Relaxed structures: CaF2

In CaF2, every Ca atom was replaced by Mg or Cd. Each began in the structure of CaF2, and the atoms and the lattice relaxed within its symmetry.

MgF2 (Fm-3m), unstable to distortion according to a learned potential, relaxed in r2SCAN:
{"group": "Fm-3m", "cell": {"a": 4.923}, "sites": [["F", "8c", 0.25, 0.25, 0.25], ["Mg", "4a", 0, 0, 0]]}

CdF2 (Fm-3m), held on the lattice of CaF2, relaxed in r2SCAN:
{"group": "Fm-3m", "cell": {"a": 5.439}, "sites": [["Cd", "4a", 0, 0, 0], ["F", "8c", 0.25, 0.25, 0.25]]}
